Computed properties of HfW3B4 (Pmm2)

HfW3B4 was built from TaW3B4 (Pmm2) by replacing Ta by Hf.

How was it computed?
The geometry is from r2SCAN (our DFT code, 500 eV cutoff) under symmetry constraints. Values from PBEsol (our DFT code) follow a separate relaxation.

Computing times, on virtual CPUs of a shared AMD EPYC server
Method | k-points | One run
r2SCAN (our DFT code) | 12×12×4 | 2.1 min on 1 CPU
PBEsol (our DFT code) | 12×12×4 | 61 s on 1 CPU
LAK (VASP) | 12×12×4 | not given
HSE06 (our DFT code) | 10×10×3 | 68 s on 4 CPUs
HISS (our DFT code) | 10×10×3 | 80 s on 4 CPUs
One run is the wall time to compute the 8-atom cell from scratch, at fixed geometry with those k-points, plus any analysis of its bands, orbitals and charges, which differs between methods.

The resistivity is only the part that phonons cause in a perfect, ordered crystal, by the Boltzmann equation with harmonic phonons and no thermal expansion. In tests, half of 74 compounds measured 1.1 to 2 times r2SCAN's value, or 1.2 to 2.1 times PBEsol's, in part from their defects. A quarter measured more, carbides often several times as much, and a few about a third less than was computed. Spin-orbit coupling is left out, and can matter with Hf or W: in tests with Ta, W, Re, Ir and Pt, leaving it out put the resistivity 4 to 36% low. The mean over directions is the inverse of the mean conductivity, and is near a polycrystal's value.

Where are the atoms?
{"space_group": "Pmm2 (No. 25)", "abc_angstrom": [3.119, 3.224, 8.632], "angles": [90, 90, 90], "sites": [["B", "1a", 0, 0, 0.7008], ["B", "1b", 0, 0.5, 0.2112], ["B", "1c", 0.5, 0, 0.5797], ["B", "1d", 0.5, 0.5, 0.1004], ["Hf", "1a", 0, 0, 0.9983], ["W", "1b", 0, 0.5, 0.4974], ["W", "1c", 0.5, 0, 0.2963], ["W", "1d", 0.5, 0.5, 0.7782]]}

What is known of its stability?
At 0 K, r2SCAN finds no imaginary vibration in a supercell of 256 atoms.

What does the calculation predict?
Formation energy (eV/atom): r2SCAN gives −0.525, PBEsol gives −0.561
Volume per atom (Å³): r2SCAN gives 10.85, PBEsol gives 10.73
Resistivity from phonons at 300 K (mean over directions), in μΩ cm: r2SCAN gives 21.7, PBEsol gives 20.9
Bulk modulus (GPa): PBEsol gives 309

It has no band gap in r2SCAN, and the states at the Fermi level are mainly W d. It has none in HSE06 or HISS either. GAM in the program VASP disagrees on the formation energy, giving −0.775 eV/atom.